Monoclinic Pt4GeSi3 from first principles

The starting structure is that of PtSi (Pnma), with 1/4 of the Si replaced by Ge in one ordered arrangement.

Structure relaxed by r2SCAN in the program VASP. Relaxed separately: the machine-learned potential PET-OMat-S.

Computing times, on virtual CPUs of a shared Intel Xeon server
Method | k-points | One run
r2SCAN (VASP) | 5×5×4 | not given
r2SCAN (GPAW) | 5×5×4 | 16 min on 8 CPUs
SCAN (VASP) | 5×5×4 | not given
PET-OMat-S | n/a | under 1 s on 1 CPU
One run is the wall time to compute the 16-atom cell from scratch, at fixed geometry with those k-points, plus any analysis of its bands, orbitals and charges, which differs between methods.

The density of states is a broadened average over interpolated bands, and can be 20% or more from the value at the Fermi level itself.

Property | r2SCAN | PET-OMat-S
Formation energy (eV/atom) | −0.633 | −0.614
Volume per atom (Å³) | 15.48 | 15.75
Bulk modulus (GPa) | n/a | 154
Density of states within 0.4 eV of E_F (states/eV per atom) | 0.25 | n/a

It has no band gap in r2SCAN.

At 0 K, PET-OMat-S finds no imaginary vibration in a supercell of 64 atoms.

data_Pt4GeSi3
_symmetry_space_group_name_H-M 'P21'
_symmetry_Int_Tables_number 4
_cell_length_a 5.674
_cell_length_b 5.979
_cell_length_c 7.303
_cell_angle_alpha 90
_cell_angle_beta 90.36
_cell_angle_gamma 90
loop_
_atom_site_label
_atom_site_fract_x
_atom_site_fract_y
_atom_site_fract_z
Si1 0.0689 0.5803 0.3672
Si2 0.431 0.4197 0.6156
Si3 0.9258 0.085 0.1361
Ge1 0.4301 0.4147 0.1164
Pt1 0.2499 0.1903 0.3662
Pt2 0.7553 0.302 0.3952
Pt3 0.253 0.1986 0.8486
Pt4 0.233 0.8095 0.1114